Relaxed structures: HfSn3O8

One point defect at a time was put into HfSn3O8: O vacancy (site 2 of 4); O vacancy (site 4 of 4). The perfect cell has 24 atoms. Its lattice was held, and the atoms relaxed.

A neutral O vacancy (site 2 of 4) in HfSn3O8 (P2/m), 24-atom cell, relaxed in PBE (VASP):
23
Lattice="-4.8459 3.2328 -0.0089 4.8459 3.2328 0.0089 -0.0177 3.2328 -9.6878" pbc="T T T"
Hf -0.018 4.861 -9.678
Hf -0.009 8.088 -9.684
O -0.971 6.478 -8.774
O 3.894 6.467 -8.751
O 1.449 4.835 -8.209
O 1.479 8.068 -8.223
Sn -2.467 6.446 -7.264
Sn 2.42 6.45 -7.261
O -1.499 4.85 -6.327
O 3.304 4.814 -6.314
O 0.88 3.134 -5.776
O 0.928 6.436 -5.808
Sn 0.036 4.793 -4.91
Sn 4.719 4.735 -4.73
O -0.944 3.273 -3.883
O -3.329 4.882 -3.385
O 1.475 4.887 -3.378
Sn -2.419 3.274 -2.425
Sn 2.407 3.267 -2.42
O -1.465 1.642 -1.505
O -1.442 4.892 -1.508
O 0.948 3.239 -0.933
O -3.899 3.251 -0.946
